Monoclinic Sr2Pb3GeSb3As from first principles

Sr2Pb3GeSb3As was modelled from SrSn2Sb2 (R-3m) by replacing 25% of the Sb by As in an ordered pattern, then replacing Sn by Ge, then replacing 75% of the Ge by Pb in an ordered pattern.

How was it computed?
r2SCAN: meta-GGA DFT (our DFT code), gave the structure
PBEsol: plane-wave DFT (our DFT code), relaxed for itself
MACE-MPA-0: machine-learned potential, relaxed for itself

Computing times, on virtual CPUs of a shared AMD EPYC server
Method | k-points | One run
r2SCAN (our DFT code) | 6×4×6 | 3.2 min on 1 CPU
PBEsol (our DFT code) | 6×4×6 | 2 min on 1 CPU
LAK (VASP) | 6×4×6 | not given
B3LYP (VASP) | 3×2×3 | not given
HSE06 (VASP) | 3×2×3 | not given
MACE-MPA-0 | n/a | under 1 s on 1 CPU
One run is the wall time to compute the 10-atom cell from scratch, at fixed geometry with those k-points, plus any analysis of its bands, orbitals and charges, which differs between methods.

Spin-orbit coupling is left out of the properties listed below, though the crystal holds Pb and Sb.

What does the calculation predict?
Property | Method and value
Band gap (eV) | r2SCAN gives 0.17, PBEsol gives 0.06
Formation energy (eV/atom) | r2SCAN gives −0.539, PBEsol gives −0.416, MACE-MPA-0 gives −0.394
Volume per atom (Å³) | r2SCAN gives 32.48, PBEsol gives 30.94, MACE-MPA-0 gives 33.09
Bulk modulus (GPa) | PBEsol gives 38, MACE-MPA-0 gives 30
Shear modulus (GPa) | PBEsol gives 22, MACE-MPA-0 gives 15
Debye temperature from elasticity (K) | PBEsol gives 188, MACE-MPA-0 gives 155

What is known of its stability?
At 0 K, r2SCAN finds no imaginary vibration at the zone centre.

Where are the atoms?
The crystal is monoclinic, Cm (No. 8), with a = 19.115 Å, b = 4.446 Å, c = 7.712 Å, β = 97.6°. Its sites are Sr 2a (0.0074, 0, 0.006), 2a (0.5016, 0, 0.496); Ge 2a (0.3206, 0, 0.103); Pb 2a (0.8093, 0, 0.608), 2a (0.1829, 0, 0.369), 2a (0.6883, 0, 0.922); As 2a (0.6025, 0, 0.202); Sb 2a (0.1119, 0, 0.701), 2a (0.8855, 0, 0.283), 2a (0.3901, 0, 0.810).